Relaxed structures: TiMn2

In TiMn2, one Mn atom in 16 was replaced by Mg or Fe. All runs used one cell of 24 atoms, in which the atoms and the lattice relaxed.

TiMn2 (Fd-3m), spin-polarized, relaxed in r2SCAN (doubtful):
{"group": "Fd-3m", "origin": 2, "cell": {"a": 6.799}, "sites": [["Mn", "16d", 0, 0, 0.5], ["Ti", "8a", 0.125, 0.125, 0.125]]}

TiMn2 (Fd-3m), spin-polarized, relaxed in PBEsol:
{"group": "Fd-3m", "origin": 2, "cell": {"a": 6.646}, "sites": [["Mn", "16d", 0, 0, 0.5], ["Ti", "8a", 0.125, 0.125, 0.125]]}

TiMn2 (Fd-3m), spin-polarized, relaxed in r2SCAN+rVV10 (doubtful):
{"group": "Fd-3m", "origin": 2, "cell": {"a": 6.774}, "sites": [["Mn", "16d", 0, 0, 0.5], ["Ti", "8a", 0.125, 0.125, 0.125]]}

Mg substituting for Mn in TiMn2 (Fd-3m), 1 in 16, spin-polarized, relaxed in PBEsol:
{"group": "R-3m", "cell": {"a": 9.381, "c": 11.783}, "sites": [["Mg", "3b", 0, 0, 0.5], ["Mn", "9d", 0, 0.5, 0.5], ["Mn", "18f", 0, 0.2512, 0], ["Mn", "18h", 0.0845, 0.169, 0.6743], ["Ti", "6c", 0, 0, 0.1194], ["Ti", "18h", 0.0056, 0.5028, 0.8758]]}

Mg substituting for Mn in TiMn2 (Fd-3m), 1 in 16, spin-polarized, relaxed in r2SCAN+rVV10 (doubtful):
{"group": "R-3m", "cell": {"a": 10.168, "c": 11.654}, "sites": [["Mg", "3b", 0, 0, 0.5], ["Mn", "9d", 0, 0.5, 0.5], ["Mn", "18f", 0, 0.2504, 0], ["Mn", "18h", 0.0834, 0.1668, 0.6792], ["Ti", "6c", 0, 0, 0.1224], ["Ti", "18h", 0.0054, 0.5027, 0.8742]]}

Fe substituting for Mn in TiMn2 (Fd-3m), 1 in 16, spin-polarized, relaxed in r2SCAN (doubtful):
{"group": "R-3m", "cell": {"a": 10.022, "c": 11.484}, "sites": [["Fe", "3b", 0, 0, 0.5], ["Mn", "9d", 0, 0.5, 0.5], ["Mn", "18f", 0, 0.2505, 0], ["Mn", "18h", 0.0821, 0.1643, 0.6705], ["Ti", "6c", 0, 0, 0.1241], ["Ti", "18h", 0.0056, 0.5028, 0.1256]]}

Fe substituting for Mn in TiMn2 (Fd-3m), 1 in 16, spin-polarized, relaxed in PBEsol:
{"group": "R-3m", "cell": {"a": 9.37, "c": 11.572}, "sites": [["Fe", "3b", 0, 0, 0.5], ["Mn", "9d", 0, 0.5, 0.5], ["Mn", "18f", 0, 0.2502, 0], ["Mn", "18h", 0.083, 0.1661, 0.6671], ["Ti", "6c", 0, 0, 0.1246], ["Ti", "18h", 0.0007, 0.5003, 0.1248]]}

Fe substituting for Mn in TiMn2 (Fd-3m), 1 in 16, spin-polarized, relaxed in r2SCAN+rVV10 (doubtful):
{"group": "R-3m", "cell": {"a": 9.944, "c": 11.422}, "sites": [["Fe", "3b", 0, 0, 0.5], ["Mn", "9d", 0, 0.5, 0.5], ["Mn", "18f", 0, 0.2505, 0], ["Mn", "18h", 0.0823, 0.1645, 0.6707], ["Ti", "6c", 0, 0, 0.1241], ["Ti", "18h", 0.0051, 0.5025, 0.1255]]}
